Relaxed structures: YBiTe3

Sheets with different numbers of (0001) layers were taken from layered YBiTe3, stacked as in the bulk. Each sheet stands free in vacuum, and its atoms and in-plane lattice relaxed.

YBiTe3 (R3m), relaxed in PBE+D3(BJ) (VASP):
{"group": "R3m", "cell": {"a": 4.323, "c": 30.73}, "sites": [["Bi", "3a", 0, 0, 0.4005], ["Te", "3a", 0, 0, 0.2135], ["Te", "3a", 0, 0, 0.7896], ["Te", "3a", 0, 0, 0.9958], ["Y", "3a", 0, 0, 0.6007]]}

A sheet of YBiTe3 (R3m), 1 layer, relaxed in PBE+D3(BJ) (VASP):
5
Lattice="4.3425 0 0 -2.1713 3.7608 0 0 0 20.46" pbc="T T F"
Te 0 2.507 6.536
Bi 2.171 1.254 8.258
Te 0 0 10.351
Y 0 2.507 12.326
Te 2.171 1.254 13.912

A sheet of YBiTe3 (R3m), 2 layers, relaxed in PBE+D3(BJ) (VASP):
10
Lattice="4.3385 0 0 -2.1693 3.7573 0 0 0 30.7033" pbc="T T F"
Te 0 2.505 6.492
Bi 2.169 1.252 8.211
Te 0 0 10.312
Y 0 2.505 12.267
Te 2.169 1.252 13.868
Te 0 0 16.826
Bi 0 2.505 18.546
Te 2.169 1.252 20.641
Y 0 0 22.615
Te 0 2.505 24.204
